Crystal record: BaZr2O5 (C2/m)

This crystal was derived from BaTi2O5 (C2) by replacing Ti by Zr.

The geometry is from PBEsol (VASP, 520 eV cutoff) under symmetry constraints. Single-point runs followed with the hybrid HSE06 (VASP). Values from the machine-learned potential SevenNet-0+D3(BJ) follow a separate relaxation.

Computing times, on virtual CPUs of a shared server
Method | k-points | One run
PBEsol (VASP) | 6×6×3 | 4.3 min on 8 CPUs
r2SCAN+rVV10 (VASP) | 6×6×3 | 4.7 min on 16 CPUs
HSE06 (VASP) | 3×3×2 | 16 min on 16 CPUs
SevenNet-0+D3(BJ) | n/a | under 1 s on 1 CPU
One run is the wall time to compute the 24-atom cell from scratch, at fixed geometry with those k-points, plus any analysis of its bands, orbitals and charges, which differs between methods.

The HSE06 k-mesh misses a band edge, which was reached by a step of 0.12 eV along the PBEsol bands.

The crystal is monoclinic, C2/m (No. 12), with a = 18.307 Å, b = 4.117 Å, c = 9.831 Å, β = 102.3°. Its sites are O 4i (0.7976, 0, 0.120), 4i (0.2625, 0, 0.601), 4i (0.3237, 0, 0.338), 4i (0.1500, 0, 0.179), 2a (0, 0, 0), 4i (0.5374, 0, 0.224), 4i (0.0502, 0, 0.688), 4i (0.1126, 0, 0.438); Zr 4i (0.0379, 0, 0.209), 4i (0.1578, 0, 0.683), 4i (0.2081, 0, 0.371); Ba 4i (0.6490, 0, 0.002), 2d (0, 1/2, 1/2). Zr has 6 O at 1.94 to 2.37 Å.

At 0 K, SevenNet-0+D3(BJ) finds no imaginary vibration in a supercell of 48 atoms.

Property | Method and value
Band gap (eV) | PBEsol gives 3.12, HSE06 gives 4.65
Formation energy (eV/atom) | PBEsol gives −3.371, SevenNet-0+D3(BJ) gives −3.307
Volume per atom (Å³) | PBEsol gives 15.08, SevenNet-0+D3(BJ) gives 15.49
Bulk modulus (GPa) | SevenNet-0+D3(BJ) gives 116
Harmonic-mean electron mass (m_e) | PBEsol gives 1.166
Harmonic-mean hole mass (m_e) | PBEsol gives 3.44

In PBEsol the gap is indirect; the valence edge is mainly O p; the conduction edge is mainly Zr d.